Relaxed structures: GaSi11N16

A second Ga atom was put on Si sites at different distances from the first, in Ga-doped Si3N4. All runs used one cell of 28 atoms, in which the atoms and the lattice relaxed.

GaSi11N16 (Pm), spin-polarized, relaxed in PBE (VASP):
{"group": "Pm", "cell": {"a": 7.701, "b": 5.89, "c": 7.733, "beta": 119.78}, "sites": [["Ga", "1a", 0.4046, 0, 0.1732], ["N", "1a", 0.0374, 0, 0.7082], ["N", "1a", 0.2943, 0, 0.3449], ["N", "1a", 0.6708, 0, 0.9688], ["N", "1a", 0.6874, 0, 0.3457], ["N", "1b", 0.0248, 0.5, 0.6877], ["N", "1b", 0.3016, 0.5, 0.3355], ["N", "1b", 0.6613, 0.5, 0.3291], ["N", "1b", 0.6724, 0.5, 0.9675], ["N", "2c", 0.3229, 0.2668, 0.0221], ["N", "2c", 0.3339, 0.2541, 0.6685], ["N", "2c", 0.702, 0.2497, 0.67], ["N", "2c", 0.9683, 0.2531, 0.2964], ["Si", "1a", 0.7768, 0, 0.5993], ["Si", "1a", 0.8301, 0, 0.2303], ["Si", "1b", 0.3974, 0.5, 0.171], ["Si", "1b", 0.7667, 0.5, 0.5907], ["Si", "1b", 0.8225, 0.5, 0.2275], ["Si", "2c", 0.1748, 0.2543, 0.7695], ["Si", "2c", 0.2302, 0.2512, 0.4094], ["Si", "2c", 0.5938, 0.2504, 0.8243]]}

GaSi5N8 (Pm), close pair, relaxed in PBE (VASP):
{"group": "Pm", "cell": {"a": 7.757, "b": 2.957, "c": 7.817, "beta": 119.62}, "sites": [["Ga", "1b", 0.4005, 0.5, 0.1738], ["N", "1a", 0.3189, 0, 0.0115], ["N", "1a", 0.335, 0, 0.6688], ["N", "1a", 0.7036, 0, 0.6716], ["N", "1a", 0.9671, 0, 0.2953], ["N", "1b", 0.0308, 0.5, 0.6945], ["N", "1b", 0.2947, 0.5, 0.3478], ["N", "1b", 0.6719, 0.5, 0.9684], ["N", "1b", 0.6819, 0.5, 0.3425], ["Si", "1a", 0.1742, 0, 0.7656], ["Si", "1a", 0.2278, 0, 0.4114], ["Si", "1a", 0.5938, 0, 0.8246], ["Si", "1b", 0.7734, 0.5, 0.5959], ["Si", "1b", 0.8263, 0.5, 0.2283]]}

GaSi5N8 (P-1), far pair, relaxed in PBE (VASP):
{"group": "P-1", "cell": {"a": 5.931, "b": 7.748, "c": 7.797, "alpha": 119.57, "beta": 90.02, "gamma": 90.08}, "sites": [["Ga", "2i", 0.3761, 0.9058, 0.6742], ["N", "2i", 0.1091, 0.82, 0.5236], ["N", "2i", 0.1198, 0.8395, 0.173], ["N", "2i", 0.1213, 0.4749, 0.8096], ["N", "2i", 0.1248, 0.2, 0.1655], ["N", "2i", 0.3574, 0.1778, 0.4781], ["N", "2i", 0.368, 0.1875, 0.8441], ["N", "2i", 0.3724, 0.5382, 0.2099], ["N", "2i", 0.3761, 0.7931, 0.8452], ["Si", "2i", 0.1212, 0.6771, 0.2724], ["Si", "2i", 0.124, 0.7331, 0.9131], ["Si", "2i", 0.124, 0.1023, 0.329], ["Si", "2i", 0.37, 0.3307, 0.7299], ["Si", "2i", 0.373, 0.278, 0.0962]]}
